Triclinic Cd2SnGeP3As from first principles

Cd2SnGeP3As was modelled from Cd2Ge2P3As (C2) by replacing 50% of the Ge by Sn in an ordered pattern.

VASP relaxed the cell in r2SCAN, with PBE PAW potentials (P, Ge_d, As, Cd, Sn_d), a 500 eV cutoff, Gaussian smearing of 0.02 eV. That geometry also served for the hybrid HSE06 (VASP). A copy was also relaxed with PBEsol (VASP).

Computing times, on virtual CPUs of a shared Intel Xeon server
Method | k-points | One run
r2SCAN (VASP) | 5×5×5 | not given
r2SCAN (GPAW) | 5×5×5 | 4.3 min on 8 CPUs
PBEsol (VASP) | 5×5×5 | not given
r2SCAN+rVV10 (VASP) | 5×5×5 | not given
HSE06 (VASP) | 3×3×3 | not given
r2SCAN0 (VASP) | 3×3×3 | not given
One run is the wall time to compute the 8-atom cell from scratch, at fixed geometry with those k-points, plus any analysis of its bands, orbitals and charges, which differs between methods.

The formation energy's elemental references include orthorhombic P.

The crystal is triclinic (P1). Its primitive cell in fractional coordinates:
a, b, c = 7.022, 7.026, 5.914 Å; α, β, γ = 114.53°, 114.65°, 49.5°
P 0.7334 0.2545 0.5085
P 0.031 0.4793 0.2786
P 0.5034 0.0088 0.7333
Sn 0.6384 0.6132 0.3797
Ge 0.3879 0.3588 0.6193
As 0.2674 0.7211 0.9786
Cd 0.1306 0.1292 0.8711
Cd 0.8741 0.8687 0.1309

At 0 K, PBEsol finds no imaginary vibration at the zone centre. Its r2SCAN energy of mixing from Cd2Ge2P3As and Cd2Sn2P3As in the C2 structure is +4 meV/atom.

Property | r2SCAN | HSE06 | PBEsol
Band gap (eV) | 0.74 | 1.16 | 0.34
Formation energy (eV/atom) | −0.162 | n/a | −0.077
Volume per atom (Å³) | 24.65 | n/a | 24.29
Bulk modulus (GPa) | 66 | n/a | 66
Harmonic-mean electron mass (m_e) | 0.064 | n/a | 0.036

In r2SCAN the gap is direct; the valence edge is mainly P p and As p. r2SCAN0 typically makes a semiconductor's gap 0.7 eV too wide. The hybrid r2SCAN0 in the program VASP disagrees on the band gap, giving 1.96 eV.